Mg8In (I4/mmm)

The starting structure is a calculated one from the Alexandria database (agm003267062).

How was it computed?
r2SCAN: meta-GGA DFT (VASP), gave the structure
PBEsol: plane-wave DFT (VASP), relaxed for itself
PET-OMat-S: machine-learned potential, relaxed for itself

Computing times, on virtual CPUs of a shared Intel Xeon server
Method | k-points | One run
r2SCAN (VASP) | 7×7×7 | not given
r2SCAN (GPAW) | 7×7×7 | 3.5 min on 8 CPUs
PBEsol (VASP) | 7×7×7 | not given
LAK (VASP) | 7×7×7 | not given
mBEEF (VASP) | 7×7×7 | not given
PET-OMat-S | n/a | under 1 s on 1 CPU
One run is the wall time to compute the 9-atom cell from scratch, at fixed geometry with those k-points, plus any analysis of its bands, orbitals and charges, which differs between methods.

The density of states is a broadened average over interpolated bands, and can be 20% or more from the value at the Fermi level itself.

Where are the atoms?
The crystal is tetragonal (I4/mmm). Its primitive cell in POSCAR format:
Mg8In
1.0
-4.74 4.74 2.2414
4.74 -4.74 2.2414
4.74 4.74 -2.2414
Mg In
8 1
Direct
0.3346 0.3346 0.6692
0.6654 0.6654 0.3308
0.3346 0.6654 0
0.6654 0.3346 0
0 0.3321 0.3321
0 0.6679 0.6679
0.3321 0 0.3321
0.6679 0 0.6679
0 0 0

What is known of its stability?
At 0 K, PBEsol finds no imaginary vibration at the zone centre.

What does the calculation predict?
Formation energy (eV/atom): r2SCAN gives −0.036, PBEsol gives −0.036, PET-OMat-S gives −0.033
Volume per atom (Å³): r2SCAN gives 22.38, PBEsol gives 22.39, PET-OMat-S gives 22.77
Bulk modulus (GPa): PBEsol gives 40, PET-OMat-S gives 35
Density of states at E_F (states/eV per atom): r2SCAN gives 0.37, PBEsol gives 0.40
Shear modulus (GPa): PBEsol gives 20, PET-OMat-S gives 15
Debye temperature from elasticity (K): PBEsol gives 329, PET-OMat-S gives 283
Highest phonon at Γ (cm⁻¹): PBEsol gives 224, PET-OMat-S gives 217

It has no band gap in r2SCAN, and the states at the Fermi level are mainly Mg p and Mg s.